Relaxed structures: ZrTiO4

In ZrTiO4, a fraction x of the Zr atoms was replaced by Hf. Every composition used one cell of 12 atoms with 2 of these sites, and the atoms and the lattice relaxed.

HfZrTi2O8 (Cm), relaxed in PBEsol (VASP):
{"group": "Cm", "cell": {"a": 10.838, "b": 3.915, "c": 7.699, "beta": 110.53}, "sites": [["Hf", "2a", 0.1216, 0, 0.4298], ["O", "2a", 0.0808, 0, 0.1532], ["O", "2a", 0.0838, 0, 0.6771], ["O", "2a", 0.1669, 0.5, 0.4637], ["O", "2a", 0.1755, 0.5, 0.9614], ["O", "2a", 0.3261, 0, 0.0387], ["O", "2a", 0.3277, 0, 0.5333], ["O", "2a", 0.4175, 0.5, 0.3226], ["O", "2a", 0.4221, 0.5, 0.8491], ["Ti", "2a", 0.1335, 0, 0.9447], ["Ti", "2a", 0.3679, 0.5, 0.0561], ["Zr", "2a", 0.3767, 0.5, 0.5702]]}
